Relaxed structures: In2Sb2S3Te3

Sheets with different numbers of (100) layers were taken from layered In2Sb2S3Te3, stacked as in the bulk. Indices refer to the conventional cell of the ordered crystal (Cm). Each sheet stands free in vacuum, and its atoms and in-plane lattice relaxed.

In2Sb2S3Te3 (Cm), relaxed in PBE+D3(BJ) (VASP):
{"group": "Cm", "cell": {"a": 19.037, "b": 4.034, "c": 7.087, "beta": 96.3}, "sites": [["In", "2a", 0.081, 0.5, 0.2003], ["In", "2a", 0.4105, 0.5, 0.294], ["S", "2a", 0.0007, 0, 0.0347], ["S", "2a", 0.34, 0, 0.1074], ["S", "2a", 0.4937, 0, 0.464], ["Sb", "2a", 0.0909, 0, 0.6877], ["Sb", "2a", 0.4091, 0, 0.8212], ["Te", "2a", 0.1763, 0.5, 0.8979], ["Te", "2a", 0.1768, 0, 0.3826], ["Te", "2a", 0.321, 0.5, 0.6103]]}

A sheet of In2Sb2S3Te3 (Cm), 1 layer, relaxed in PBE+D3(BJ) (VASP):
10
Lattice="7.0642 0 0 0 4.0185 0 0 0 19.7324" pbc="T T F"
Te 4.688 0 6.487
Te 1.148 2.009 6.517
Sb 2.407 0 8.176
In 5.823 2.009 8.26
S 6.827 0 9.816
S 3.777 2.009 9.961
In 4.793 0 11.543
Sb 1.066 2.009 11.574
S 5.96 2.009 12.866
Te 2.362 0 13.257

A sheet of In2Sb2S3Te3 (Cm), 2 layers, relaxed in PBE+D3(BJ) (VASP):
20
Lattice="7.0726 0 0 0 4.024 0 0 0 29.1939" pbc="T T F"
Te 4.703 0 6.475
Te 1.172 2.012 6.521
Sb 2.434 0 8.178
In 5.845 2.012 8.244
S 6.842 0 9.797
S 3.807 2.012 9.952
In 4.837 0 11.53
Sb 1.097 2.012 11.534
S 6.006 2.012 12.861
Te 2.398 0 13.212
Te 0.03 0 15.963
Te 3.685 2.012 15.972
Sb 1.333 2.012 17.585
In 4.771 0 17.79
S 5.781 2.012 19.31
S 2.705 0 19.434
In 3.719 2.012 21.013
Sb 7.07 0 21.07
S 4.889 0 22.34
Te 1.297 2.012 22.746
